Relaxed structures: TiSiC2

A uniaxial stress strained TiSiC2 along [0001]. Positive strain is tensile. Indices refer to the conventional cell of the ordered crystal (P3m1). The atoms and the rest of the lattice relaxed, so that the only stress is the imposed one.

TiSiC2 (P3m1), -0.5% uniaxial strain along [0001], relaxed in PBEsol (VASP):
{"group": "P3m1", "cell": {"a": 3.246, "c": 5.032}, "sites": [["C", "1a", 0, 0, 0.3695], ["C", "1c", "2/3", "1/3", 0.9016], ["Si", "1a", 0, 0, 0.9961], ["Ti", "1c", "2/3", "1/3", 0.4827]]}

TiSiC2 (P3m1), +0.5% uniaxial strain along [0001], relaxed in PBEsol (VASP):
{"group": "P3m1", "cell": {"a": 3.236, "c": 5.082}, "sites": [["C", "1a", 0, 0, 0.3674], ["C", "1c", "2/3", "1/3", 0.9004], ["Si", "1a", 0, 0, 0.997], ["Ti", "1c", "2/3", "1/3", 0.4852]]}

TiSiC2 (P3m1), +1% uniaxial strain along [0001], other dimensions held, relaxed in PBEsol (VASP):
{"group": "P3m1", "cell": {"a": 3.241, "c": 5.108}, "sites": [["C", "1a", 0, 0, 0.3669], ["C", "1c", "2/3", "1/3", 0.8999], ["Si", "1a", 0, 0, 0.9975], ["Ti", "1c", "2/3", "1/3", 0.4857]]}
